Mg2LuSbO6 (R3)

Mg2LuSbO6 was modelled from Mg2ScSbO6 (R3) by replacing Sc by Lu.

How was it computed?
The geometry is from r2SCAN (VASP, 520 eV cutoff) under symmetry constraints. Values from the hybrid HSE06 (VASP) and PBEsol (VASP) follow a separate relaxation.

Computing times, on virtual CPUs of a shared Intel Xeon server
Method | k-points | One run
r2SCAN (VASP) | 6×6×6 | 4.7 min on 1 CPU
PBEsol (VASP) | 6×6×6 | 2.2 min on 1 CPU
LAK (VASP) | 6×6×6 | 2.6 min on 4 CPUs
DD-PBE0 (VASP) | 3×3×3 | 4.2 min on 6 CPUs
HSE06 (VASP) | 3×3×3 | 4 min on 16 CPUs
One run is the wall time to compute the 10-atom cell from scratch, at fixed geometry with those k-points, plus any analysis of its bands, orbitals and charges, which differs between methods. One run of DD-PBE0 (VASP) leaves out the run for its permittivity. Semilocal runs correct the energies, forces and stresses of HSE06 (VASP) for a coarse k-mesh, and a single run's time leaves them out.

Spin-orbit coupling is left out of the properties listed below, though the crystal holds Sb. The HSE06 k-mesh is coarse, which can put its gap about 0.05 eV off.

Where are the atoms?
data_Mg2LuSbO6
_symmetry_space_group_name_H-M 'R3'
_symmetry_Int_Tables_number 146
_cell_length_a 5.278
_cell_length_b 5.278
_cell_length_c 14.261
_cell_angle_alpha 90
_cell_angle_beta 90
_cell_angle_gamma 120
loop_
_atom_site_label
_atom_site_fract_x
_atom_site_fract_y
_atom_site_fract_z
O1 0.3247 0.0168 0.1018
O2 0.0369 0.6494 0.2756
Mg1 0 0 0.0019
Mg2 0 0 0.4956
Lu1 0 0 0.2129
Sb1 0 0 0.7018

Lu has 6 O at 2.15 to 2.30 Å; Mg has 6 O at 2.02 to 2.22 Å; Sb has 6 O at 1.98 to 2.02 Å.

What does the calculation predict?
Property | Method and value
Band gap (eV) | r2SCAN gives 4.03, HSE06 gives 5.25, PBEsol gives 3.20
Formation energy (eV/atom) | r2SCAN gives −2.806, HSE06 gives −2.624, PBEsol gives −2.614
Volume per atom (Å³) | r2SCAN gives 11.47, HSE06 gives 11.50, PBEsol gives 11.51
Mean static permittivity | PBEsol gives 11.7
Bulk modulus (GPa) | r2SCAN gives 163, PBEsol gives 154
Harmonic-mean electron mass (m_e) | r2SCAN gives 0.416, HSE06 gives 0.396, PBEsol gives 0.385

In r2SCAN the gap is indirect; the valence edge is mainly O p; the conduction edge is mainly Sb s, O p and O s.

What is known of its stability?
At 0 K, PBEsol finds no imaginary vibration at the zone centre.